Relaxed structures: Ga2PAs

The outermost plane of As on both faces of a (010) film of Ga2PAs was replaced by N or Sb. The film has 28 atoms in its cell. They relaxed, at the in-plane lattice that an earlier step gave it.

A (010) film of Ga2PAs, about 14 Å thick ({11-20} on the underlying hexagonal axes), relaxed in PBEsol:
28
Lattice="6.8734 -0.0007 0 -2.2249 6.4036 0 0 0 24.751" pbc="T T F"
As -0.527 5.056 6.214
P 4.043 4.578 6.338
Ga 3.825 2.391 6.928
Ga 1.883 0.903 7.005
Ga 0.611 4.424 8.342
Ga 2.982 5.06 8.416
As 5.247 1.163 8.461
P 0.513 2.029 8.528
Ga 4.011 2.063 10.424
P 4.113 4.425 10.415
As -0.555 5.192 10.387
Ga 1.697 1.26 10.462
As 5.219 1.193 12.376
P 0.526 2.003 12.376
Ga 0.635 4.366 12.376
Ga 2.966 5.124 12.376
Ga 1.697 1.26 14.289
Ga 4.011 2.063 14.327
P 4.113 4.425 14.336
As -0.555 5.192 14.364
P 0.513 2.029 16.223
As 5.247 1.163 16.29
Ga 2.982 5.06 16.335
Ga 0.611 4.424 16.409
Ga 1.883 0.903 17.746
Ga 3.825 2.391 17.823
P 4.043 4.578 18.413
As -0.527 5.056 18.537

A (010) film of Ga2PAs, about 14 Å thick ({11-20} on the underlying hexagonal axes), with N for the outermost As, relaxed in PBEsol:
28
Lattice="6.8734 -0.0007 0 -2.2249 6.4036 0 0 0 25.3222" pbc="T T F"
P 4.617 4.751 6.79
Ga 3.954 2.468 7.216
N -0.706 5.291 7.286
Ga 1.924 0.776 7.362
Ga 0.526 4.428 8.553
Ga 2.975 4.982 8.603
As 5.203 1.095 8.781
P 0.45 2.007 8.767
Ga 1.639 1.237 10.728
Ga 3.962 2.024 10.722
P 4.03 4.385 10.687
As -0.621 5.153 10.663
As 5.176 1.158 12.661
P 0.479 1.981 12.661
Ga 0.563 4.351 12.661
Ga 2.903 5.089 12.661
Ga 1.639 1.237 14.594
Ga 3.962 2.024 14.601
P 4.03 4.385 14.635
As -0.621 5.153 14.659
As 5.203 1.095 16.541
P 0.45 2.007 16.555
Ga 2.975 4.982 16.719
Ga 0.526 4.428 16.77
Ga 1.924 0.776 17.96
N -0.706 5.291 18.037
Ga 3.954 2.468 18.106
P 4.617 4.751 18.532

A (010) film of Ga2PAs, about 14 Å thick ({11-20} on the underlying hexagonal axes), with Sb for the outermost As, relaxed in PBEsol:
28
Lattice="6.8734 -0.0007 0 -2.2249 6.4036 0 0 0 25.3222" pbc="T T F"
Sb -0.501 4.983 6.283
P 3.879 4.56 6.56
Ga 3.799 2.401 7.227
Ga 1.877 0.939 7.268
As 5.258 1.188 8.737
Ga 0.642 4.413 8.653
Ga 2.99 5.086 8.708
P 0.536 2.024 8.832
Ga 4.022 2.073 10.708
P 4.128 4.436 10.697
As -0.538 5.189 10.678
Ga 1.718 1.252 10.757
As 5.23 1.202 12.661
P 0.541 1.996 12.661
Ga 0.657 4.357 12.661
Ga 2.979 5.134 12.661
Ga 1.718 1.252 14.565
Ga 4.022 2.073 14.614
P 4.128 4.436 14.625
As -0.538 5.189 14.644
P 0.536 2.024 16.49
As 5.258 1.188 16.586
Ga 2.99 5.086 16.614
Ga 0.642 4.413 16.669
Ga 1.877 0.939 18.055
Ga 3.799 2.401 18.096
P 3.879 4.56 18.762
Sb -0.501 4.983 19.039
